Relaxed structures: Al5InP2As4

In Al5InP2As4, every P atom was replaced by N or Sb. Each began in the structure of Al5InP2As4, and the atoms and the lattice relaxed within its symmetry.

Al5InP2As4 (P3m1), relaxed in r2SCAN (VASP):
{"group": "P3m1", "cell": {"a": 4.01, "c": 19.722}, "sites": [["Al", "1a", 0, 0, 0.5064], ["Al", "1a", 0, 0, 0.9963], ["Al", "1b", "1/3", "2/3", 0.6636], ["Al", "1c", "2/3", "1/3", 0.3402], ["Al", "1c", "2/3", "1/3", 0.8299], ["As", "1a", 0, 0, 0.3817], ["As", "1a", 0, 0, 0.8716], ["As", "1c", "2/3", "1/3", 0.2167], ["As", "1c", "2/3", "1/3", 0.7054], ["In", "1b", "1/3", "2/3", 0.1622], ["P", "1b", "1/3", "2/3", 0.0327], ["P", "1b", "1/3", "2/3", 0.5433]]}

Al5InP2As4 (P3m1), relaxed in WC (Quantum ESPRESSO):
{"group": "P3m1", "cell": {"a": 4.01, "c": 19.71}, "sites": [["Al", "1a", 0, 0, 0.5065], ["Al", "1a", 0, 0, 0.9968], ["Al", "1b", "1/3", "2/3", 0.6635], ["Al", "1c", "2/3", "1/3", 0.3401], ["Al", "1c", "2/3", "1/3", 0.8301], ["As", "1a", 0, 0, 0.3817], ["As", "1a", 0, 0, 0.8719], ["As", "1c", "2/3", "1/3", 0.2163], ["As", "1c", "2/3", "1/3", 0.7054], ["In", "1b", "1/3", "2/3", 0.1619], ["P", "1b", "1/3", "2/3", 0.0328], ["P", "1b", "1/3", "2/3", 0.5431]]}

Al5InP2As4 (P3m1), relaxed in revTPSS (VASP):
{"group": "P3m1", "cell": {"a": 4.015, "c": 19.761}, "sites": [["Al", "1a", 0, 0, 0.5066], ["Al", "1a", 0, 0, 0.9963], ["Al", "1b", "1/3", "2/3", 0.6636], ["Al", "1c", "2/3", "1/3", 0.3404], ["Al", "1c", "2/3", "1/3", 0.8299], ["As", "1a", 0, 0, 0.3819], ["As", "1a", 0, 0, 0.8716], ["As", "1c", "2/3", "1/3", 0.2169], ["As", "1c", "2/3", "1/3", 0.7054], ["In", "1b", "1/3", "2/3", 0.1619], ["P", "1b", "1/3", "2/3", 0.0323], ["P", "1b", "1/3", "2/3", 0.5433]]}

Al5InN2As4 (P3m1), unstable to distortion according to a learned potential, relaxed in PBEsol (VASP):
{"group": "P3m1", "cell": {"a": 3.741, "c": 18.97}, "sites": [["Al", "1a", 0, 0, 0.007], ["Al", "1a", 0, 0, 0.5229], ["Al", "1b", "1/3", "2/3", 0.6457], ["Al", "1c", "2/3", "1/3", 0.3427], ["Al", "1c", "2/3", "1/3", 0.827], ["As", "1a", 0, 0, 0.3936], ["As", "1a", 0, 0, 0.8783], ["As", "1c", "2/3", "1/3", 0.214], ["As", "1c", "2/3", "1/3", 0.6985], ["In", "1b", "1/3", "2/3", 0.144], ["N", "1b", "1/3", "2/3", 0.0302], ["N", "1b", "1/3", "2/3", 0.5461]]}

Al5InN2As4 (P3m1), unstable to distortion according to a learned potential, relaxed in WC (Quantum ESPRESSO):
{"group": "P3m1", "cell": {"a": 3.743, "c": 18.97}, "sites": [["Al", "1a", 0, 0, 0.007], ["Al", "1a", 0, 0, 0.5227], ["Al", "1b", "1/3", "2/3", 0.6458], ["Al", "1c", "2/3", "1/3", 0.3427], ["Al", "1c", "2/3", "1/3", 0.8271], ["As", "1a", 0, 0, 0.3934], ["As", "1a", 0, 0, 0.8783], ["As", "1c", "2/3", "1/3", 0.214], ["As", "1c", "2/3", "1/3", 0.6986], ["In", "1b", "1/3", "2/3", 0.144], ["N", "1b", "1/3", "2/3", 0.0302], ["N", "1b", "1/3", "2/3", 0.5461]]}

Al5InSb2As4 (P3m1), relaxed in PBEsol (VASP):
{"group": "P3m1", "cell": {"a": 4.18, "c": 20.473}, "sites": [["Al", "1a", 0, 0, 0.4953], ["Al", "1a", 0, 0, 0.9874], ["Al", "1b", "1/3", "2/3", 0.6738], ["Al", "1c", "2/3", "1/3", 0.339], ["Al", "1c", "2/3", "1/3", 0.8307], ["As", "1a", 0, 0, 0.3749], ["As", "1a", 0, 0, 0.867], ["As", "1c", "2/3", "1/3", 0.2194], ["As", "1c", "2/3", "1/3", 0.7103], ["In", "1b", "1/3", "2/3", 0.1725], ["Sb", "1b", "1/3", "2/3", 0.0357], ["Sb", "1b", "1/3", "2/3", 0.544]]}

Al5InSb2As4 (P3m1), relaxed in WC (Quantum ESPRESSO):
{"group": "P3m1", "cell": {"a": 4.177, "c": 20.456}, "sites": [["Al", "1a", 0, 0, 0.4956], ["Al", "1a", 0, 0, 0.9875], ["Al", "1b", "1/3", "2/3", 0.6736], ["Al", "1c", "2/3", "1/3", 0.3391], ["Al", "1c", "2/3", "1/3", 0.8306], ["As", "1a", 0, 0, 0.3752], ["As", "1a", 0, 0, 0.8671], ["As", "1c", "2/3", "1/3", 0.2194], ["As", "1c", "2/3", "1/3", 0.7101], ["In", "1b", "1/3", "2/3", 0.1723], ["Sb", "1b", "1/3", "2/3", 0.0355], ["Sb", "1b", "1/3", "2/3", 0.5439]]}

Al5InSb2As4 (P3m1), relaxed in revTPSS (VASP):
{"group": "P3m1", "cell": {"a": 4.186, "c": 20.521}, "sites": [["Al", "1a", 0, 0, 0.4954], ["Al", "1a", 0, 0, 0.987], ["Al", "1b", "1/3", "2/3", 0.6738], ["Al", "1c", "2/3", "1/3", 0.3393], ["Al", "1c", "2/3", "1/3", 0.8305], ["As", "1a", 0, 0, 0.3753], ["As", "1a", 0, 0, 0.8668], ["As", "1c", "2/3", "1/3", 0.2199], ["As", "1c", "2/3", "1/3", 0.7103], ["In", "1b", "1/3", "2/3", 0.1723], ["Sb", "1b", "1/3", "2/3", 0.0353], ["Sb", "1b", "1/3", "2/3", 0.5441]]}
